Bi2O2Se (Immm)

Bi2O2Se was derived from Bi2S2Se (Immm) by replacing S by O.

Method
We optimised the atoms and lattice with plane-wave r2SCAN in our DFT code, keeping the symmetry. We then ran the hybrid HSE06 (VASP) on the result. For comparison we relaxed it with PBEsol (our DFT code).

Computing times, on virtual CPUs of a shared AMD EPYC server
Method | k-points | One run
r2SCAN (our DFT code) | 7×7×7 | 37 s on 1 CPU
PBEsol (our DFT code) | 7×7×7 | 28 s on 1 CPU
r2SCAN+D4 (our DFT code) | 7×7×7 | 21 s on 1 CPU
TPSSh (VASP) | 4×4×4 | not given
HSE06 (VASP) | 4×4×4 | not given
One run is the wall time to compute the 5-atom cell from scratch, at fixed geometry with those k-points, plus any analysis of its bands, orbitals and charges, which differs between methods.

The cell's proportions changed by 31% as it relaxed. A machine-learned potential finds that this structure, once disturbed, distorts and gains at least 75 meV per atom. Spin-orbit coupling is left out of the properties listed below, though the crystal holds Bi.

Structure
data_Bi2O2Se
_symmetry_space_group_name_H-M 'Immm'
_symmetry_Int_Tables_number 71
_cell_length_a 3.963
_cell_length_b 4.27
_cell_length_c 13.365
_cell_angle_alpha 90
_cell_angle_beta 90
_cell_angle_gamma 90
loop_
_atom_site_label
_atom_site_fract_x
_atom_site_fract_y
_atom_site_fract_z
O1 0 0.5 0.234
Se1 0.5 0 0
Bi1 0 0 0.1635

Properties
Property | Method and value
Band gap (eV) | r2SCAN gives 1.07, HSE06 gives 1.40, PBEsol gives 0.73
Formation energy (eV/atom) | r2SCAN gives −0.904, PBEsol gives −0.884
Volume per atom (Å³) | r2SCAN gives 22.61, PBEsol gives 22.37
Harmonic-mean electron mass (m_e) | r2SCAN gives 0.320, PBEsol gives 0.297

In r2SCAN the gap is indirect; the valence edge is mainly Se p, O p and Bi s; the conduction edge is mainly Bi p.

Experiment
A sample of this composition has been made, with a cell that fits I4/mmm (quoted by Cheng et al., 2018).

Stability
At 0 K, r2SCAN finds it unstable, with imaginary vibration at the zone centre (down to 66i cm⁻¹).